Relaxed structures: YNbSi

In YNbSi, every Si atom was replaced by Ga, Ge or Sn. Each began in the structure of YNbSi, and the atoms and the lattice relaxed within its symmetry.

YNbSi (P4/nmm), relaxed in rev-vdW-DF2 (VASP):
{"group": "P4/nmm", "origin": 2, "cell": {"a": 3.997, "c": 7.719}, "sites": [["Nb", "2a", 0.25, 0.75, 0], ["Si", "2c", 0.25, 0.25, 0.2425], ["Y", "2c", 0.25, 0.25, 0.6467]]}

YNbGa (P4/nmm), relaxed in PBEsol (our DFT code):
{"group": "P4/nmm", "origin": 2, "cell": {"a": 3.999, "c": 7.921}, "sites": [["Ga", "2c", 0.25, 0.25, 0.2472], ["Nb", "2a", 0.25, 0.75, 0], ["Y", "2c", 0.25, 0.25, 0.6571]]}

YNbGa (P4/nmm), relaxed in rev-vdW-DF2 (VASP):
{"group": "P4/nmm", "origin": 2, "cell": {"a": 4.033, "c": 7.933}, "sites": [["Ga", "2c", 0.25, 0.25, 0.2501], ["Nb", "2a", 0.25, 0.75, 0], ["Y", "2c", 0.25, 0.25, 0.6576]]}

YNbGe (P4/nmm), relaxed in rev-vdW-DF2 (VASP):
{"group": "P4/nmm", "origin": 2, "cell": {"a": 4.026, "c": 7.791}, "sites": [["Ge", "2c", 0.25, 0.25, 0.2495], ["Nb", "2a", 0.25, 0.75, 0], ["Y", "2c", 0.25, 0.25, 0.6484]]}

YNbSn (P4/nmm), relaxed in PBEsol (our DFT code):
{"group": "P4/nmm", "origin": 2, "cell": {"a": 4.155, "c": 8.052}, "sites": [["Nb", "2a", 0.25, 0.75, 0], ["Sn", "2c", 0.25, 0.25, 0.2532], ["Y", "2c", 0.25, 0.25, 0.6511]]}

YNbSn (P4/nmm), relaxed in rev-vdW-DF2 (VASP):
{"group": "P4/nmm", "origin": 2, "cell": {"a": 4.191, "c": 8.081}, "sites": [["Nb", "2a", 0.25, 0.75, 0], ["Sn", "2c", 0.25, 0.25, 0.255], ["Y", "2c", 0.25, 0.25, 0.6522]]}

YNbGa (P4/nmm), held on the lattice of YNbSi, relaxed in r2SCAN (our DFT code):
{"group": "P4/nmm", "origin": 2, "cell": {"a": 4.014, "c": 7.753}, "sites": [["Ga", "2c", 0.25, 0.25, 0.2516], ["Nb", "2a", 0.25, 0.75, 0], ["Y", "2c", 0.25, 0.25, 0.6565]]}

YNbGa (P4/nmm), held on the lattice of YNbSi, relaxed in PBEsol (our DFT code):
{"group": "P4/nmm", "origin": 2, "cell": {"a": 3.963, "c": 7.705}, "sites": [["Ga", "2c", 0.25, 0.25, 0.2515], ["Nb", "2a", 0.25, 0.75, 0], ["Y", "2c", 0.25, 0.25, 0.6534]]}

YNbGa (P4/nmm), held on the lattice of YNbSi, relaxed in rev-vdW-DF2 (VASP):
{"group": "P4/nmm", "origin": 2, "cell": {"a": 3.997, "c": 7.72}, "sites": [["Ga", "2c", 0.25, 0.25, 0.254], ["Nb", "2a", 0.25, 0.75, 0], ["Y", "2c", 0.25, 0.25, 0.6542]]}
